Relaxed structures: Rh

The crystal structure of Rh was changed from fcc to P63/mmc, R-3m or bcc. The composition was held, and the atoms and the lattice relaxed within each structure's symmetry.

Rh (P63/mmc), relaxed in LDA (Quantum ESPRESSO):
{"group": "P6_3/mmc", "cell": {"a": 2.661, "c": 8.677}, "sites": [["Rh", "2a", 0, 0, 0], ["Rh", "2c", "1/3", "2/3", 0.25]]}

Rh (P63/mmc), relaxed in MS2 (GPAW):
{"group": "P6_3/mmc", "cell": {"a": 2.685, "c": 8.775}, "sites": [["Rh", "2a", 0, 0, 0], ["Rh", "2c", "1/3", "2/3", 0.25]]}

Rh (P63/mmc), relaxed in r2SCAN-L (VASP):
{"group": "P6_3/mmc", "cell": {"a": 2.71, "c": 8.844}, "sites": [["Rh", "2a", 0, 0, 0], ["Rh", "2c", "1/3", "2/3", 0.25]]}

Rh (R-3m), relaxed in LDA (Quantum ESPRESSO):
{"group": "R-3m", "cell": {"a": 2.662, "c": 19.522}, "sites": [["Rh", "3a", 0, 0, 0], ["Rh", "6c", 0, 0, 0.2227]]}

Rh (R-3m), relaxed in r2SCAN-L (VASP):
{"group": "R-3m", "cell": {"a": 2.711, "c": 19.9}, "sites": [["Rh", "3a", 0, 0, 0], ["Rh", "6c", 0, 0, 0.2228]]}

Rh (Im-3m), spin-polarized, unstable to distortion according to a learned potential, relaxed in LDA (Quantum ESPRESSO):
{"group": "Im-3m", "cell": {"a": 3.011}, "sites": [["Rh", "2a", 0, 0, 0]]}

Rh (Im-3m), spin-polarized, unstable to distortion according to a learned potential, relaxed in r2SCAN-L (VASP):
{"group": "Im-3m", "cell": {"a": 3.074}, "sites": [["Rh", "2a", 0, 0, 0]]}
